Computed properties of LiScRhPt (F-43m)

This crystal was derived from MgScRhPt (F-43m) by replacing Mg by Li.

r2SCAN: meta-GGA DFT (our DFT code), gave the structure
HSE06: hybrid DFT (our DFT code), relaxed for itself
PBEsol: plane-wave DFT (our DFT code), relaxed for itself
RPA@r2SCAN: random-phase approximation (VASP), at the r2SCAN geometry

Computing times, on virtual CPUs of a shared Intel Xeon server
Method | k-points | One run
r2SCAN (our DFT code) | 10×10×10 | 25 s on 1 CPU
r2SCAN (VASP) | 10×10×10 | not given
PBEsol (our DFT code) | 10×10×10 | 20 s on 1 CPU
OFR2 (VASP) | 10×10×10 | not given
LAK (VASP) | 10×10×10 | not given
HSE06 (our DFT code) | 8×8×8 | 76 s on 2 CPUs
RPA@r2SCAN (VASP) | n/a | not given
PBEsol+DMFT (w2dynamics) | 16×16×16 | not given
One run is the wall time to compute the 4-atom cell from scratch, at fixed geometry with those k-points, plus any analysis of its bands, orbitals and charges, which differs between methods. The RPA's time for a cell covers about twenty starts of its program, on the primitive cell and several k-meshes, which count as one run. DMFT's k-points and times are for primitive cells, which can have fewer atoms, and one run covers its bands and all the iterations of its loop.

The RPA's numerical error is about 5 meV per atom in a crystal with a clear gap and 15 in one without, or at times three times that, so it doesn't resolve smaller differences. The Fermi velocity is from interpolated bands, which at times puts it 10 to 20% too low. HSE06 tends to make a metal's bands too wide and its moments too large, so a GGA is often nearer to measurement. The density of states is a broadened average over interpolated bands, and can be 20% or more from the value at the Fermi level itself.

Property | r2SCAN | HSE06 | PBEsol | RPA@r2SCAN
Formation energy (eV/atom) | −0.860 | −0.962 | −0.766 | −0.787
Volume per atom (Å³) | 14.92 | 14.89 | 14.61 | n/a
Bulk modulus (GPa) | 132 | 131 | 135 | n/a
Density of states at E_F (states/eV per atom) | 0.31 | 0.25 | 0.32 | n/a
Shear modulus (GPa) | 45 | 48 | 45 | n/a
Debye temperature from elasticity (K) | 291 | 301 | 292 | n/a
Highest phonon at Γ (cm⁻¹) | n/a | 400 | 409 | n/a
Mean Fermi velocity (10⁵ m/s) | 8.2 | 9.6 | 7.7 | n/a

It has no band gap in r2SCAN. It has none in HSE06 either. Dynamical mean-field theory (PBEsol+DMFT in w2dynamics; U = 4.5 eV and J = 0.67 eV on Rh d) describes the paramagnet at 600 K. Such results depend on U and J. The paramagnet is a Fermi liquid. It has a mass enhancement of 1.0 and no large unscreened d moment.

At 0 K, PBEsol finds no imaginary vibration at the zone centre.

The crystal is cubic (F-43m). Its primitive cell in POSCAR format:
LiScRhPt
1.0
0 3.1014 3.1014
3.1014 0 3.1014
3.1014 3.1014 0
Li Sc Rh Pt
1 1 1 1
Direct
0.5 0.5 0.5
0 0 0
0.75 0.75 0.75
0.25 0.25 0.25